AuCuHgGeS4 (I-4)

AuCuHgGeS4 was built from AgCuHgSiS4 (I-4) by replacing Ag by Au, then replacing Si by Ge.

How was it computed?
The geometry is from r2SCAN (our DFT code, 500 eV cutoff) under symmetry constraints. Values from the hybrid HSE06 (our DFT code) and PBEsol (our DFT code) follow a separate relaxation.

Computing times, on virtual CPUs of a shared AMD EPYC server
Method | k-points | One run
r2SCAN (our DFT code) | 7×7×7 | 1.8 min on 1 CPU
PBEsol (our DFT code) | 7×7×7 | 61 s on 1 CPU
OFR2 (VASP) | 7×7×7 | not given
rSCAN (GPAW) | 7×7×7 | not given
HSE06 (our DFT code) | 3×3×3 | 59 s on 1 CPU
HISS+SOC (our DFT code) | 3×3×3 | 3.9 min on 2 CPUs
One run is the wall time to compute the 8-atom cell from scratch, at fixed geometry with those k-points, plus any analysis of its bands, orbitals and charges, which differs between methods. Semilocal runs correct the energies, forces and stresses of HSE06 (our DFT code) and HISS+SOC (our DFT code) for a coarse k-mesh, and a single run's time leaves them out.

A machine-learned potential finds that this structure, once disturbed, distorts and gains at least 9 meV per atom. Spin-orbit coupling is left out of the properties listed below, though the crystal holds Hg. The formation energy's elemental references include the S8 molecule. The HSE06 k-mesh is coarse, which can put its gap about 0.1 eV off.

Where are the atoms?
{"space_group": "I-4 (No. 82)", "abc_angstrom": [5.633, 5.633, 10.713], "angles": [90, 90, 90], "sites": [["Ge", "2c", 0, 0.5, 0.25], ["S", "8g", 0.208, 0.2594, 0.3781], ["Cu", "2b", 0, 0, 0.5], ["Au", "2a", 0, 0, 0], ["Hg", "2d", 0.5, 0, 0.25]]}

What is known of its stability?
At 0 K, r2SCAN finds it unstable, with imaginary vibration at the zone centre (down to 30i cm⁻¹).

What does the calculation predict?
Property | r2SCAN | HSE06 | PBEsol
Band gap (eV) | 0.00 | 0.73 | 0.00
Formation energy (eV/atom) | −0.267 | −0.272 | −0.227
Volume per atom (Å³) | 21.24 | 21.39 | 20.78
Harmonic-mean electron mass (m_e) | n/a | 0.106 | n/a
Harmonic-mean hole mass (m_e) | n/a | 0.27 | n/a

It has no band gap in r2SCAN. The hybrid HISS+SOC in our DFT code disagrees on the band gap, giving 1.21 eV.